Relaxed structures: Cs2AgInCl6

A uniaxial stress strained Cs2AgInCl6 along [111]. Positive strain is tensile. The atoms and the rest of the lattice relaxed, so that the only stress is the imposed one.

Cs2AgInCl6 (Fm-3m), -2% uniaxial strain along [111], relaxed in PBEsol (VASP):
{"group": "R-3m", "cell": {"a": 7.392, "c": 17.62}, "sites": [["Ag", "3b", 0, 0, 0.5], ["Cl", "18h", 0.0095, 0.5048, 0.7489], ["Cs", "6c", 0, 0, 0.251], ["In", "3a", 0, 0, 0]]}

Cs2AgInCl6 (Fm-3m), -1% uniaxial strain along [111], relaxed in PBEsol (VASP):
{"group": "R-3m", "cell": {"a": 7.366, "c": 17.8}, "sites": [["Ag", "3b", 0, 0, 0.5], ["Cl", "18h", 0.0088, 0.5044, 0.7484], ["Cs", "6c", 0, 0, 0.2505], ["In", "3a", 0, 0, 0]]}

Cs2AgInCl6 (Fm-3m), +1% uniaxial strain along [111], relaxed in PBEsol (VASP):
{"group": "R-3m", "cell": {"a": 7.315, "c": 18.159}, "sites": [["Ag", "3b", 0, 0, 0.5], ["Cl", "18h", 0.0074, 0.5037, 0.7475], ["Cs", "6c", 0, 0, 0.2496], ["In", "3a", 0, 0, 0]]}

Cs2AgInCl6 (Fm-3m), +2% uniaxial strain along [111], relaxed in PBEsol (VASP):
{"group": "R-3m", "cell": {"a": 7.291, "c": 18.339}, "sites": [["Ag", "3b", 0, 0, 0.5], ["Cl", "18h", 0.0067, 0.5034, 0.7471], ["Cs", "6c", 0, 0, 0.2492], ["In", "3a", 0, 0, 0]]}

Cs2AgInCl6 (Fm-3m), +2% uniaxial strain along [111], other dimensions held, relaxed in PBEsol (VASP):
{"group": "R-3m", "cell": {"a": 7.34, "c": 18.339}, "sites": [["Ag", "3b", 0, 0, 0.5], ["Cl", "18h", 0.0077, 0.5039, 0.7471], ["Cs", "6c", 0, 0, 0.2494], ["In", "3a", 0, 0, 0]]}
